Tetragonal Ni2SiGe from first principles

This crystal was derived from Ti2SiGe (Immm; itself made from TiSi by substitution) by replacing Ti by Nb, then replacing Nb by Ni.

r2SCAN: meta-GGA DFT (VASP), gave the structure
PBEsol: plane-wave DFT (VASP), relaxed for itself
PET-OMat-S: machine-learned potential, relaxed for itself

Computing times, on virtual CPUs of a shared Intel Xeon server
Method | k-points | One run
r2SCAN (VASP) | 12×12×12 | not given
r2SCAN (GPAW) | 12×12×12 | 3.1 min on 8 CPUs
PBEsol (VASP) | 12×12×12 | not given
r2SCAN+rVV10 (VASP) | 12×12×12 | not given
PET-OMat-S | n/a | under 1 s on 1 CPU
One run is the wall time to compute the 4-atom cell from scratch, at fixed geometry with those k-points, plus any analysis of its bands, orbitals and charges, which differs between methods.

The cell's proportions changed by 54% as it relaxed. To within 0.02 Å, the relaxed crystal has the higher symmetry Fm-3m. A machine-learned potential finds that this structure, once disturbed, distorts and gains at least 117 meV per atom. In a test of crystals so near a higher symmetry, about one in twenty had stopped over 1 meV per atom short of its minimum. The properties listed below are for a state with no moment on Ni. The Fermi velocity is from interpolated bands, which at times puts it 10 to 20% too low. The density of states is a broadened average over interpolated bands, and can be 20% or more from the value at the Fermi level itself. A review of the runs doubts the formation energy, highest phonon at Γ and volume per atom from PET-OMat-S, as this method may have relaxed the cell to another structure than the given one.

The crystal is tetragonal (I4/mmm). Its primitive cell in extended XYZ format, in Å:
4
Lattice="-2.029 2.0291 2.869 2.029 -2.0291 2.869 2.029 2.0291 -2.869" pbc="T T T"
Si 0 0 2.869
Ni 2.029 0 1.435
Ni 0 2.029 1.434
Ge 0 0 0

At 0 K, PBEsol finds no imaginary vibration at the zone centre, though PET-OMat-S finds it unstable, with imaginary vibration at the zone centre (down to 73i cm⁻¹).

Formation energy (eV/atom): r2SCAN gives −0.079, PBEsol gives −0.229, PET-OMat-S gives −0.138
Volume per atom (Å³): r2SCAN gives 11.81, PBEsol gives 11.82, PET-OMat-S gives 12.35
Bulk modulus (GPa): PBEsol gives 172
Density of states at E_F (states/eV per atom): r2SCAN gives 0.35, PBEsol gives 0.39
Highest phonon at Γ (cm⁻¹): PBEsol gives 229, PET-OMat-S gives 296
Mean Fermi velocity (10⁵ m/s): r2SCAN gives 6.6, PBEsol gives 6.4

It has no band gap in r2SCAN.